Relaxed structures: Cu4In3Sn3Sb2

In Cu4In3Sn3Sb2, a fraction x of the Sb atoms was replaced by Bi. Every composition used one cell of 24 atoms with 4 of these sites, and the atoms and the lattice relaxed.

Cu4In3Sn3Sb2 (Cm), relaxed in r2SCAN:
{"group": "Cm", "cell": {"a": 7.849, "b": 4.506, "c": 15.121, "beta": 100.16}, "sites": [["Cu", "2a", 0.0005, 0, 0.0001], ["Cu", "2a", 0.2499, 0.5, 0.2512], ["Cu", "2a", 0.251, 0, 0.7523], ["Cu", "2a", 0.4989, 0, 0.4983], ["In", "2a", 0.0611, 0.5, 0.6835], ["In", "2a", 0.19, 0, 0.5684], ["In", "2a", 0.4369, 0, 0.3103], ["Sb", "2a", 0.3116, 0.5, 0.4377], ["Sb", "2a", 0.3119, 0, 0.937], ["Sn", "2a", 0.0627, 0, 0.1907], ["Sn", "2a", 0.1901, 0.5, 0.0667], ["Sn", "2a", 0.4355, 0.5, 0.8039]]}

Cu4In3Sn3Sb2 (Cm), relaxed in PBEsol:
{"group": "Cm", "cell": {"a": 7.802, "b": 4.473, "c": 15.026, "beta": 100.24}, "sites": [["Cu", "2a", 0.0012, 0.5, 0.5018], ["Cu", "2a", 0.249, 0.5, 0.2481], ["Cu", "2a", 0.2502, 0, 0.7484], ["Cu", "2a", 0.4996, 0.5, 0.0004], ["In", "2a", 0.0631, 0.5, 0.6891], ["In", "2a", 0.3102, 0.5, 0.4321], ["In", "2a", 0.439, 0, 0.3167], ["Sb", "2a", 0.1881, 0.5, 0.0633], ["Sb", "2a", 0.1886, 0, 0.562], ["Sn", "2a", 0.0639, 0, 0.1954], ["Sn", "2a", 0.3097, 0, 0.9336], ["Sn", "2a", 0.4375, 0.5, 0.8092]]}

Cu8In6Sn6BiSb3 (Pm), relaxed in PBEsol:
{"group": "Pm", "cell": {"a": 7.837, "b": 4.49, "c": 15.03, "beta": 100.36}, "sites": [["Bi", "1a", 0.8116, 0, 0.4384], ["Cu", "1a", 0.0012, 0, 0.9996], ["Cu", "1a", 0.2525, 0, 0.7544], ["Cu", "1a", 0.4898, 0, 0.4995], ["Cu", "1a", 0.7477, 0, 0.2456], ["Cu", "1b", 0.0106, 0.5, 0.5018], ["Cu", "1b", 0.2497, 0.5, 0.2512], ["Cu", "1b", 0.499, 0.5, 0.9982], ["Cu", "1b", 0.7508, 0.5, 0.7518], ["In", "1a", 0.1918, 0, 0.571], ["In", "1a", 0.4359, 0, 0.3098], ["In", "1a", 0.5611, 0, 0.6843], ["In", "1b", 0.0617, 0.5, 0.6853], ["In", "1b", 0.6882, 0.5, 0.5685], ["In", "1b", 0.937, 0.5, 0.3094], ["Sb", "1a", 0.3113, 0, 0.9375], ["Sb", "1b", 0.3111, 0.5, 0.4378], ["Sb", "1b", 0.8125, 0.5, 0.9366], ["Sn", "1a", 0.0626, 0, 0.1903], ["Sn", "1a", 0.6894, 0, 0.0634], ["Sn", "1a", 0.936, 0, 0.805], ["Sn", "1b", 0.1903, 0.5, 0.0659], ["Sn", "1b", 0.4371, 0.5, 0.8054], ["Sn", "1b", 0.5613, 0.5, 0.1892]]}

Cu4In3Sn3BiSb (Pm), relaxed in PBEsol:
{"group": "Pm", "cell": {"a": 7.772, "b": 4.486, "c": 15.261, "beta": 99.62}, "sites": [["Bi", "1a", 0.8132, 0, 0.4374], ["Bi", "1b", 0.8165, 0.5, 0.9347], ["Cu", "1a", 0.0144, 0, 0.0096], ["Cu", "1a", 0.2511, 0, 0.7542], ["Cu", "1a", 0.4883, 0, 0.4979], ["Cu", "1a", 0.7475, 0, 0.2454], ["Cu", "1b", 0.0119, 0.5, 0.5024], ["Cu", "1b", 0.252, 0.5, 0.2541], ["Cu", "1b", 0.4919, 0.5, 0.9994], ["Cu", "1b", 0.7454, 0.5, 0.7441], ["In", "1a", 0.1907, 0, 0.5713], ["In", "1a", 0.4375, 0, 0.3114], ["In", "1a", 0.5574, 0, 0.6806], ["In", "1b", 0.0622, 0.5, 0.6835], ["In", "1b", 0.6866, 0.5, 0.5658], ["In", "1b", 0.9363, 0.5, 0.3109], ["Sb", "1a", 0.3099, 0, 0.9362], ["Sb", "1b", 0.3117, 0.5, 0.4367], ["Sn", "1a", 0.0655, 0, 0.194], ["Sn", "1a", 0.6879, 0, 0.0647], ["Sn", "1a", 0.9313, 0, 0.8007], ["Sn", "1b", 0.1927, 0.5, 0.0709], ["Sn", "1b", 0.4352, 0.5, 0.8048], ["Sn", "1b", 0.5628, 0.5, 0.1894]]}

Cu8In6Sn6Bi3Sb (Pm), relaxed in PBEsol:
{"group": "Pm", "cell": {"a": 7.75, "b": 4.468, "c": 15.482, "beta": 99.54}, "sites": [["Bi", "1a", 0.3086, 0, 0.9346], ["Bi", "1a", 0.8124, 0, 0.4363], ["Bi", "1b", 0.815, 0.5, 0.934], ["Cu", "1a", 0.0065, 0, 0.0155], ["Cu", "1a", 0.2492, 0, 0.7467], ["Cu", "1a", 0.4897, 0, 0.4977], ["Cu", "1a", 0.748, 0, 0.2474], ["Cu", "1b", 0.0102, 0.5, 0.5007], ["Cu", "1b", 0.2516, 0.5, 0.2544], ["Cu", "1b", 0.5036, 0.5, 0.0096], ["Cu", "1b", 0.7462, 0.5, 0.7429], ["In", "1a", 0.19, 0, 0.5684], ["In", "1a", 0.4373, 0, 0.3128], ["In", "1a", 0.5579, 0, 0.6781], ["In", "1b", 0.0605, 0.5, 0.6799], ["In", "1b", 0.6873, 0.5, 0.5655], ["In", "1b", 0.9369, 0.5, 0.3119], ["Sb", "1b", 0.3117, 0.5, 0.4359], ["Sn", "1a", 0.0655, 0, 0.1956], ["Sn", "1a", 0.6898, 0, 0.0682], ["Sn", "1a", 0.9312, 0, 0.7981], ["Sn", "1b", 0.1924, 0.5, 0.072], ["Sn", "1b", 0.4351, 0.5, 0.801], ["Sn", "1b", 0.5633, 0.5, 0.1926]]}

Cu4In3Sn3Bi2 (Cm), relaxed in r2SCAN:
{"group": "Cm", "cell": {"a": 7.8, "b": 4.502, "c": 15.698, "beta": 99.29}, "sites": [["Bi", "2a", 0.312, 0.5, 0.4357], ["Bi", "2a", 0.3124, 0, 0.9343], ["Cu", "2a", 0.0011, 0.5, 0.5037], ["Cu", "2a", 0.0059, 0, 0.0139], ["Cu", "2a", 0.2474, 0, 0.7454], ["Cu", "2a", 0.2484, 0.5, 0.2468], ["In", "2a", 0.0597, 0.5, 0.6803], ["In", "2a", 0.1895, 0, 0.5687], ["In", "2a", 0.436, 0, 0.3103], ["Sn", "2a", 0.0643, 0, 0.193], ["Sn", "2a", 0.191, 0.5, 0.069], ["Sn", "2a", 0.4323, 0.5, 0.7988]]}

Cu4In3Sn3Bi2 (Cm), relaxed in PBEsol:
{"group": "Cm", "cell": {"a": 7.765, "b": 4.485, "c": 15.517, "beta": 99.43}, "sites": [["Bi", "2a", 0.1879, 0.5, 0.0657], ["Bi", "2a", 0.1879, 0, 0.564], ["Cu", "2a", 0.2514, 0, 0.7526], ["Cu", "2a", 0.252, 0.5, 0.2541], ["Cu", "2a", 0.4954, 0.5, 0.9888], ["Cu", "2a", 0.4991, 0, 0.4968], ["In", "2a", 0.0638, 0.5, 0.6893], ["In", "2a", 0.3105, 0.5, 0.4313], ["In", "2a", 0.44, 0, 0.3191], ["Sn", "2a", 0.0667, 0, 0.1993], ["Sn", "2a", 0.3094, 0, 0.9314], ["Sn", "2a", 0.4359, 0.5, 0.8075]]}
